Ag2NiV3O8 (R-3m)

The starting structure is that of Li2CrV3O8 (C2/m), with Cr replaced by Ni, and Li replaced by Ag.

VASP relaxed the atoms and the lattice in PBE+U, with PBE PAW potentials (O, V_pv, Ni_pv, Ag), a 520 eV cutoff, Gaussian smearing of 0.05 eV, U = 3.25 eV on V d, U = 6.2 eV on Ni d and 4×4×2 k-points along the computed cell's own vectors. r2SCAN was run once at that geometry, with no U, from the same starting spins. The spins are collinear and spin–orbit coupling is left out, so no moment has an orbital part. An atom's moment is the part within a sphere round it, so the atoms' moments needn't add up to the cell's. In a test, such moments on V to Ni lay typically 0.2 to 0.4 μB from measured ordered moments. In a test, a search of spin orders like the one below ended with antiparallel spins for three in four known antiferromagnets, and with parallel ones for seven in eight ferromagnets.

Computing times, on virtual CPUs of a shared Intel Xeon server
Method | k-points | Work | Runs | Total CPU time
PBE+U (VASP) | 4×4×2 | 1 cell of 28 atoms, relaxed | 22 | 58 h
r2SCAN (VASP) | 4×4×2 | 1 cell of 28 atoms, fixed geometry | 1 | 4.3 h
A total includes any relaxation, mostly from another method's geometry, and further runs for band edges, spin states, other properties or references, whose cells and meshes can differ.

A machine-learned potential finds that the relaxed structure, once disturbed, distorts and gains about 8 meV per atom or more. The PBE+U formation energy is against the pure elements, each relaxed by the same method but with no U on V or Ni. It includes the fitted corrections of Wang et al. (2021) that the Materials Project uses: −0.687 eV for each O, −1.700 eV for each V and −2.541 eV for each Ni. In a test on known compounds, such values lay typically 0.05 eV per atom from measured enthalpies, and over 0.18 in one case of ten. It doesn't show whether the crystal is stable against other compounds.

The crystal is trigonal (R-3m). Its 28-atom cell in JSON:
{"lattice_angstrom": [[5.2826, -3.0503, -0.0879], [5.2826, 3.0503, -0.0879], [-3.3478, 0.0, 10.5089]], "species": ["O", "O", "O", "O", "O", "O", "O", "O", "O", "O", "O", "O", "O", "O", "O", "O", "V", "V", "V", "V", "V", "V", "Ni", "Ni", "Ag", "Ag", "Ag", "Ag"], "fractional": [[0.8654, 0.8654, 0.5962], [0.3654, 0.3654, 0.0962], [0.6346, 0.6346, 0.9038], [0.1346, 0.1346, 0.4038], [0.6576, 0.0811, 0.3962], [0.1576, 0.5811, 0.8962], [0.6576, 0.6576, 0.3962], [0.1576, 0.1576, 0.8962], [0.0811, 0.6576, 0.3962], [0.5811, 0.1576, 0.8962], [0.4189, 0.8424, 0.1038], [0.9189, 0.3424, 0.6038], [0.8424, 0.8424, 0.1038], [0.3424, 0.3424, 0.6038], [0.8424, 0.4189, 0.1038], [0.3424, 0.9189, 0.6038], [0.0, 0.5, 0.0], [0.5, 0.5, 0.0], [0.5, 0.0, 0.0], [0.5, 0.0, 0.5], [0.0, 0.0, 0.5], [0.0, 0.5, 0.5], [0.75, 0.75, 0.25], [0.25, 0.25, 0.75], [0.9355, 0.9355, 0.8066], [0.4355, 0.4355, 0.3066], [0.5645, 0.5645, 0.6934], [0.0645, 0.0645, 0.1934]]}

Spin moments in μB, in the same order of atoms:
PBE+U: −0.01 −0.01 −0.01 −0.01 −0.02 −0.02 −0.02 −0.02 −0.02 −0.02 −0.02 −0.02 −0.02 −0.02 −0.02 −0.02 1.11 1.11 1.11 1.11 1.11 1.11 1.77 1.77 −0.05 −0.05 −0.05 −0.05
r2SCAN: −0.07 −0.07 −0.07 −0.07 −0.02 −0.02 −0.02 −0.02 −0.02 −0.02 −0.02 −0.02 −0.02 −0.02 −0.02 −0.02 1.19 1.20 1.19 1.19 1.20 1.19 1.62 1.62 −0.08 −0.08 −0.08 −0.08

Property | Method and value
Net spin moment of the 28-atom cell | PBE+U gives 10.00 μB, r2SCAN gives 10.00 μB
Formation energy | PBE+U gives −1.775 eV/atom
Volume | PBE+U gives 12.03 Å³ per atom

In PBE+U the state given has parallel spins, and a gap at the computed k-points. Its spins started with sizes of 3 μB on V and 3 μB on Ni. The crystal was first relaxed from a start with parallel spins, and two other patterns of signs were then tried at that geometry. The first state is the one given. The nearest other had antiparallel spins that don't cancel, with a net moment of 2.00 μB for this cell, and lay 7 meV per atom of Ni or V above it. So small a difference leaves the true order open. The same was done from low starting moments on Ni, which ended 68 meV per atom higher, with no moment on Ni. The relaxation kept the symmetry of the atoms and their starting spins. Any distortions of under 0.02 Å were then averaged out. The crystal started in the space group C2/m and ended in R-3m.